Orthorhombic WMoCu3Al3 from first principles

This crystal was built from TiMoCu3Al3 (Pmm2; itself made from TiMoAl6 by substitution) by replacing Ti by W.

How was it computed?
The geometry is from PBE (VASP, 500 eV cutoff) under symmetry constraints. Values from the machine-learned potential PET-OMat-S follow a separate relaxation.

Computing times, on virtual CPUs of a shared server
Method | k-points | One run
PBE (VASP) | 10×9×5 | 4.1 min on 2 CPUs
r2SCAN (VASP) | 10×9×5 | 11 min on 4 CPUs
PET-OMat-S | n/a | under 1 s on 1 CPU
One run is the wall time to compute the 8-atom cell from scratch, at fixed geometry with those k-points, plus any analysis of its bands, orbitals and charges, which differs between methods.

The density of states is a broadened average over interpolated bands, and can be 20% or more from the value at the Fermi level itself.

What does the calculation predict?
Property | Method and value
Formation energy (eV/atom) | PBE gives 0.043, PET-OMat-S gives 0.040
Volume per atom (Å³) | PBE gives 14.09, PET-OMat-S gives 13.99
Bulk modulus (GPa) | PET-OMat-S gives 158
Density of states at E_F (states/eV per atom) | PBE gives 0.52

It has no band gap in PBE, and the states at the Fermi level are mainly Mo d, W d and Cu d. The force field EAM has no result, as it relaxes the crystal to another structure.

What is known of its stability?
At 0 K, PET-OMat-S finds no imaginary vibration in a supercell of 32 atoms. In PBE it is unstable against its elements.

Where are the atoms?
Orthorhombic, Pmm2 (No. 25), with a = 3.702 Å, b = 3.702 Å, c = 8.224 Å
Al 1d (1/2, 1/2, 0.991), 1a (0, 0, 0.509), 1c (1/2, 0, 0.249)
W 1d (1/2, 1/2, 0.511)
Cu 1b (0, 1/2, 0.252), 1c (1/2, 0, 0.750), 1b (0, 1/2, 0.749)
Mo 1a (0, 0, 0.990)